Relaxed structures: Zr2TiNi4Si4

In Zr2TiNi4Si4, every Ti atom was replaced by V, Nb or Ta. Each began in the structure of Zr2TiNi4Si4, and the atoms and the lattice relaxed within its symmetry.

Zr2VNi4Si4 (Imm2), spin-polarized, relaxed in PBEsol (VASP):
{"group": "Imm2", "cell": {"a": 3.73, "b": 6.369, "c": 12.329}, "sites": [["Ni", "4d", 0, 0.3012, 0.3238], ["Ni", "4d", 0, 0.3034, 0.6769], ["Si", "2a", 0, 0, 0.2239], ["Si", "2a", 0, 0, 0.7851], ["Si", "4d", 0, 0.1879, 0.4945], ["V", "2b", 0, 0.5, 0.8763], ["Zr", "2a", 0, 0, 0.0012], ["Zr", "2b", 0, 0.5, 0.1231]]}

Zr2NbNi4Si4 (Imm2), relaxed in PBEsol (VASP):
{"group": "Imm2", "cell": {"a": 3.78, "b": 6.335, "c": 12.517}, "sites": [["Nb", "2b", 0, 0.5, 0.8756], ["Ni", "4d", 0, 0.302, 0.325], ["Ni", "4d", 0, 0.3026, 0.6751], ["Si", "2a", 0, 0, 0.2184], ["Si", "2a", 0, 0, 0.7856], ["Si", "4d", 0, 0.1907, 0.4972], ["Zr", "2a", 0, 0, 0], ["Zr", "2b", 0, 0.5, 0.1258]]}

Zr2TaNi4Si4 (Imm2), relaxed in PBEsol (VASP):
{"group": "Imm2", "cell": {"a": 3.78, "b": 6.326, "c": 12.509}, "sites": [["Ni", "4d", 0, 0.3007, 0.3255], ["Ni", "4d", 0, 0.3029, 0.6754], ["Si", "2a", 0, 0, 0.2177], ["Si", "2a", 0, 0, 0.7855], ["Si", "4d", 0, 0.1906, 0.4975], ["Ta", "2b", 0, 0.5, 0.8747], ["Zr", "2a", 0, 0, 0.9998], ["Zr", "2b", 0, 0.5, 0.1255]]}
